Mo2Al (Fmmm)

The starting structure is that of TiMo2 (Fmmm), with Ti replaced by Al.

Method
We optimised the atoms and lattice with plane-wave r2SCAN in our DFT code, keeping the symmetry. For comparison we relaxed it with PBEsol (our DFT code).

Computing times, on virtual CPUs of a shared AMD EPYC server
Method | k-points | One run
r2SCAN (our DFT code) | 15×15×15 | 69 s on 1 CPU
PBEsol (our DFT code) | 15×15×15 | 53 s on 1 CPU
r2SCAN+SOC (our DFT code) | 15×15×15 | 2.2 min on 2 CPUs
HSE06 (our DFT code) | 12×12×12 | 80 s on 6 CPUs
RPA@r2SCAN (VASP) | n/a | not given
PBEsol+DMFT (w2dynamics) | 14×14×14 | not given
One run is the wall time to compute the 3-atom cell from scratch, at fixed geometry with those k-points, plus any analysis of its bands, orbitals and charges, which differs between methods. The RPA's time for a cell covers about twenty starts of its program, on the primitive cell and several k-meshes, which count as one run. DMFT's k-points and times are for primitive cells, which can have fewer atoms, and one run covers its bands and all the iterations of its loop.

The plasma energy is the unscreened one, from the bands' slopes on the Fermi surface, which was sampled on a fine grid of its own, and not on the k-mesh. It is not the plasmon's energy, which is shifted by transitions between bands. Among metals that have been measured, Drude fits to optical data mostly come within 10% of such values for simple and noble metals. They are up to about 40% lower for transition metals and their compounds, and lower still for strongly correlated ones. The mean over directions is a root mean square. The product ρλ of resistivity and mean free path follows from the Fermi surface alone, which was sampled on a fine grid of its own, and not on the k-mesh. It assumes one mean free path λ for all electrons, and gives neither ρ nor λ by itself. The smaller it is, the less resistivity a thin film's or wire's surfaces add. As a guide to real films it is rough: among metals that have been measured, fits to resistivity against thickness match it for some, and are larger for most, at times tenfold. The mean over directions is a harmonic one.

Properties
Property | Method and value
Formation energy (eV/atom) | r2SCAN gives −0.093, PBEsol gives −0.068
Volume per atom (Å³) | r2SCAN gives 15.37, PBEsol gives 15.13
Drude plasma energy (mean over directions), in eV | r2SCAN gives 6.08, PBEsol gives 6.08
Resistivity times mean free path, ρλ (mean over directions), in 10⁻¹⁶ Ω m² | r2SCAN gives 8.45, PBEsol gives 8.09

It has no band gap in r2SCAN, and the states at the Fermi level are mainly Mo d. It has none in HSE06 either. Dynamical mean-field theory (PBEsol+DMFT in w2dynamics; U = 3.2 eV and J = 0.53 eV on Mo d) describes the paramagnet at 600 K. Such results depend on U and J. The paramagnet is a Fermi liquid. It has a mass enhancement of 1.1 and no large unscreened d moment.

Stability
At 0 K, PBEsol finds it unstable, with imaginary vibration at the zone centre (down to 32i cm⁻¹). The RPA's numerical error is about 5 meV per atom in a crystal with a clear gap and 15 in one without, or at times three times that, so it doesn't resolve smaller differences. In RPA@r2SCAN (VASP), at the r2SCAN geometry, this crystal's formation energy from the elements is −0.061 eV/atom.

Structure
The crystal is orthorhombic (Fmmm). Its primitive cell in JSON:
{"lattice_angstrom": [[1.5941, 2.2238, 0.0], [-1.5941, 2.2238, 0.0], [1.5941, 0.0, 6.5023]], "species": ["Al", "Mo", "Mo"], "fractional": [[0.0, 0.0, 0.0], [0.6662, 0.3338, 0.6675], [0.3338, 0.6662, 0.3325]]}